Relaxed structures: Ru4GeSi3

A uniaxial stress strained Ru4GeSi3 along [0001]. Positive strain is tensile. Indices refer to the conventional cell of the ordered crystal (R3). On the cubic axes of the simpler crystal in which Si and Ge aren't told apart, [0001] is of the type <111>. The atoms and the rest of the lattice relaxed, so that the only stress is the imposed one.

Ru4GeSi3 (R3), +1.5% uniaxial strain along [0001], relaxed in PBEsol (VASP):
{"group": "R3", "cell": {"a": 6.634, "c": 8.379}, "sites": [["Ge", "3a", 0, 0, 0.3395], ["Ru", "3a", 0, 0, 0.6313], ["Ru", "9b", 0.0047, 0.7514, 0.1215], ["Si", "9b", 0.1119, 0.3947, 0.5549]]}

Ru4GeSi3 (R3), +3% uniaxial strain along [0001], relaxed in PBEsol (VASP):
{"group": "R3", "cell": {"a": 6.61, "c": 8.502}, "sites": [["Ge", "3a", 0, 0, 0.3393], ["Ru", "3a", 0, 0, 0.6296], ["Ru", "9b", 0.0041, 0.751, 0.1215], ["Si", "9b", 0.1125, 0.3952, 0.5555]]}

Ru4GeSi3 (R3), +4.5% uniaxial strain along [0001], relaxed in PBEsol (VASP):
{"group": "R3", "cell": {"a": 6.588, "c": 8.626}, "sites": [["Ge", "3a", 0, 0, 0.3392], ["Ru", "3a", 0, 0, 0.6281], ["Ru", "9b", 0.0036, 0.7506, 0.1214], ["Si", "9b", 0.1131, 0.3956, 0.5562]]}

Ru4GeSi3 (R3), +4.5% uniaxial strain along [0001], other dimensions held, relaxed in PBEsol (VASP):
{"group": "R3", "cell": {"a": 6.658, "c": 8.626}, "sites": [["Ge", "3a", 0, 0, 0.3384], ["Ru", "3a", 0, 0, 0.6266], ["Ru", "9b", 0.0007, 0.7492, 0.1222], ["Si", "9b", 0.1134, 0.3945, 0.5561]]}
